AuCuCoSn (Ama2)

This crystal was modelled from AuCuNiSn (Ama2; itself made from Ni3Sn by substitution) by replacing Ni by Co.

We optimised the atoms and lattice with plane-wave r2SCAN in VASP, keeping the symmetry. For comparison we relaxed it with PBEsol (VASP) and the machine-learned potential PET-OMat-S.

Computing times, on virtual CPUs of a shared AMD EPYC server
Method | k-points | One run
r2SCAN (VASP) | 9×8×8 | 9.1 min on 16 CPUs
PBEsol (VASP) | 9×8×8 | 3.8 min on 16 CPUs
PET-OMat-S | n/a | under 1 s on 1 CPU
One run is the wall time to compute the 8-atom cell from scratch, at fixed geometry with those k-points, plus any analysis of its bands, orbitals and charges, which differs between methods.

r2SCAN tends to overstate a metal's moments. The density of states is a broadened average over interpolated bands, and can be 20% or more from the value at the Fermi level itself. Bulk AuCuCoSn was computed with parallel spins. At its relaxed geometry under PBEsol, one antiparallel start ends within 15 meV per magnetic atom, so the true order is left open. That test may not hold for r2SCAN, which finds much larger moments.

Orthorhombic, Ama2 (No. 40), with a = 4.406 Å, b = 9.748 Å, c = 5.756 Å
Co 4b (3/4, 0.073, 0.266)
Cu 4b (1/4, 0.420, 0.248)
Sn 4b (1/4, 0.165, 0.494)
Au 4b (1/4, 0.153, 0.992)

At 0 K, PET-OMat-S finds no imaginary vibration in a supercell of 64 atoms. In r2SCAN it is unstable against its elements.

Property | r2SCAN | PBEsol | PET-OMat-S
Formation energy (eV/atom) | 0.095 | 0.032 | 0.061
Spin moment per atom (μB) | 0.40 | 0.25 | n/a
Volume per atom (Å³) | 15.45 | 14.72 | 15.42
Bulk modulus (GPa) | n/a | n/a | 106
Density of states at E_F (states/eV per atom) | 0.47 | 0.70 | n/a

It has no band gap in r2SCAN, and the states at the Fermi level are mainly Co d.